Relaxed structures: CdMn2ZnSe4

Biaxial strain was applied to CdMn2ZnSe4 in the (100) plane. Positive strain is tensile. Indices refer to the conventional cell of the ordered crystal (Pm). The atoms and the rest of the lattice relaxed, so that the only stress is the imposed one.

CdMn2ZnSe4 (Pm), spin-polarized, relaxed in PBE (GPAW):
{"group": "Pm", "cell": {"a": 7.178, "b": 4.178, "c": 7.243, "beta": 109.36}, "sites": [["Cd", "1b", 0.4991, 0.5, 0.9946], ["Mn", "1a", 0.5061, 0, 0.5028], ["Mn", "1b", 0.9967, 0.5, 0.5008], ["Se", "1a", 0.3642, 0, 0.1341], ["Se", "1a", 0.8775, 0, 0.6326], ["Se", "1b", 0.3664, 0.5, 0.6063], ["Se", "1b", 0.8906, 0.5, 0.1276], ["Zn", "1a", 0.9994, 0, 0.0011]]}

CdMn2ZnSe4 (Pm), -1.5% biaxial strain in the (100) plane, spin-polarized, relaxed in PBE (GPAW):
{"group": "Pm", "cell": {"a": 7.135, "b": 4.115, "c": 7.248, "beta": 108.85}, "sites": [["Cd", "1b", 0.9959, 0.5, 0.5033], ["Mn", "1a", 0.5035, 0, 0.5083], ["Mn", "1b", 0.5025, 0.5, 0.9998], ["Se", "1a", 0.1332, 0, 0.3611], ["Se", "1a", 0.6313, 0, 0.874], ["Se", "1b", 0.1273, 0.5, 0.8888], ["Se", "1b", 0.6052, 0.5, 0.3633], ["Zn", "1a", 0.0011, 0, 0.0013]]}

CdMn2ZnSe4 (Pm), +1.5% biaxial strain in the (100) plane, spin-polarized, relaxed in PBE (GPAW):
{"group": "Pm", "cell": {"a": 7.11, "b": 4.241, "c": 7.351, "beta": 109.86}, "sites": [["Cd", "1b", 0.4957, 0.5, 0.9939], ["Mn", "1a", 0.5032, 0, 0.5021], ["Mn", "1b", 0.9937, 0.5, 0.4993], ["Se", "1a", 0.3674, 0, 0.1349], ["Se", "1a", 0.8802, 0, 0.6333], ["Se", "1b", 0.3692, 0.5, 0.6078], ["Se", "1b", 0.8928, 0.5, 0.1279], ["Zn", "1a", 0.9978, 0, 0.0007]]}

CdMn2ZnSe4 (Pm), +3% biaxial strain in the (100) plane, spin-polarized, relaxed in PBE (GPAW):
{"group": "Pm", "cell": {"a": 7.048, "b": 4.303, "c": 7.46, "beta": 110.36}, "sites": [["Cd", "1b", 0.4927, 0.5, 0.9931], ["Mn", "1a", 0.5002, 0, 0.5013], ["Mn", "1b", 0.9908, 0.5, 0.4981], ["Se", "1a", 0.3706, 0, 0.1356], ["Se", "1a", 0.8825, 0, 0.634], ["Se", "1b", 0.3718, 0.5, 0.6091], ["Se", "1b", 0.895, 0.5, 0.1283], ["Zn", "1a", 0.9965, 0, 0.0005]]}

CdMn2ZnSe4 (Pm), +3% biaxial strain in the (100) plane, other dimensions held, spin-polarized, relaxed in PBE (GPAW):
{"group": "Pm", "cell": {"a": 7.202, "b": 4.303, "c": 7.46, "beta": 109.9}, "sites": [["Cd", "1b", 0.4963, 0.5, 0.9954], ["Mn", "1a", 0.5016, 0, 0.5015], ["Mn", "1b", 0.995, 0.5, 0.4994], ["Se", "1a", 0.3671, 0, 0.1344], ["Se", "1a", 0.8791, 0, 0.632], ["Se", "1b", 0.3702, 0.5, 0.6096], ["Se", "1b", 0.8925, 0.5, 0.1275], ["Zn", "1a", 0.9983, 0, 0.0002]]}
